Relaxed structures: Ti3Al3C5

In Ti3Al3C5, every Ti atom was replaced by Zr or Nb. Each began in the structure of Ti3Al3C5, and the atoms and the lattice relaxed within its symmetry.

Zr3Al3C5 (P63/mmc), held on the lattice of Ti3Al3C5, relaxed in r2SCAN (VASP):
{"group": "P6_3/mmc", "cell": {"a": 3.213, "c": 26.205}, "sites": [["Al", "2b", 0, 0, 0.25], ["Al", "4f", "1/3", "2/3", 0.1781], ["C", "2c", "1/3", "2/3", 0.25], ["C", "4e", 0, 0, 0.1537], ["C", "4f", "1/3", "2/3", 0.0505], ["Zr", "2a", 0, 0, 0], ["Zr", "4f", "1/3", "2/3", 0.597]]}

Zr3Al3C5 (P63/mmc), held on the lattice of Ti3Al3C5, relaxed in PBEsol (VASP):
{"group": "P6_3/mmc", "cell": {"a": 3.203, "c": 26.035}, "sites": [["Al", "2b", 0, 0, 0.25], ["Al", "4f", "1/3", "2/3", 0.1775], ["C", "2c", "1/3", "2/3", 0.25], ["C", "4e", 0, 0, 0.1528], ["C", "4f", "1/3", "2/3", 0.0501], ["Zr", "2a", 0, 0, 0], ["Zr", "4f", "1/3", "2/3", 0.5967]]}
